Crystal record: Ti4PtS5Se5 (P3m1)

This crystal was modelled from Hf4ZrS5Se5 (P3m1; itself made from HfSe2 by substitution) by replacing Hf by Ti, then replacing Zr by Pt.

Our DFT code relaxed the cell in r2SCAN+rVV10, with our DFT code's soft PAW datasets, plane waves to 500 eV, Gaussian smearing of 0.1 eV. That geometry also served for the hybrid HSE06 (our DFT code). A copy was also relaxed with rVV10 (our DFT code).

Computing times, on virtual CPUs of a shared AMD EPYC server
Method | k-points | One run
r2SCAN+rVV10 (our DFT code) | 11×11×1 | 53 s on 2 CPUs
rVV10 (our DFT code) | 11×11×1 | 47 s on 1 CPU
r2SCAN (our DFT code) | 11×11×1 | 55 s on 2 CPUs
MN15-L (VASP) | 11×11×1 | not given
HSE06 (our DFT code) | 10×10×1 | 75 s on 8 CPUs
sX-LDA (VASP) | 10×10×1 | not given
One run is the wall time to compute the 15-atom cell from scratch, at fixed geometry with those k-points, plus any analysis of its bands, orbitals and charges, which differs between methods. sX-LDA (VASP) takes its exact exchange from every second k-point along each axis.

The formation energy's elemental references include the S8 molecule. HSE06 tends to make a metal's bands too wide and its moments too large, so a GGA is often nearer to measurement. The density of states is a broadened average over interpolated bands, and can be 20% or more from the value at the Fermi level itself.

The crystal is trigonal (P3m1). Its primitive cell in fractional coordinates:
a, b, c = 3.509, 3.509, 29.187 Å; α, β, γ = 90°, 90°, 120°
S 0.3333 0.6667 0.0493
S 0.6667 0.3333 0.3591
S 0.6667 0.3333 0.5503
S 0.3333 0.6667 0.4528
S 0.6667 0.3333 0.7448
Se 0.6667 0.3333 0.1519
Se 0.3333 0.6667 0.257
Se 0.3333 0.6667 0.642
Se 0.6667 0.3333 0.95
Se 0.3333 0.6667 0.8441
Pt 0 0 0.5937
Ti 0 0 0.004
Ti 0 0 0.2046
Ti 0 0 0.4061
Ti 0 0 0.7902

At 0 K, r2SCAN+rVV10 finds no imaginary vibration at the zone centre.

Formation energy (eV/atom): r2SCAN+rVV10 gives −1.249, rVV10 gives −1.079
Volume per atom (Å³): r2SCAN+rVV10 gives 20.75, rVV10 gives 21.14
Bulk modulus (GPa): rVV10 gives 40
Density of states within 0.4 eV of E_F (states/eV per atom): r2SCAN+rVV10 gives 0.26, HSE06 gives 0.15, rVV10 gives 0.37

It has no band gap in r2SCAN+rVV10, and the states at the Fermi level are mainly Ti d. It has none in HSE06 or sX-LDA either. The tight-binding model GFN1-xTB has no result, as it relaxes the crystal to another structure.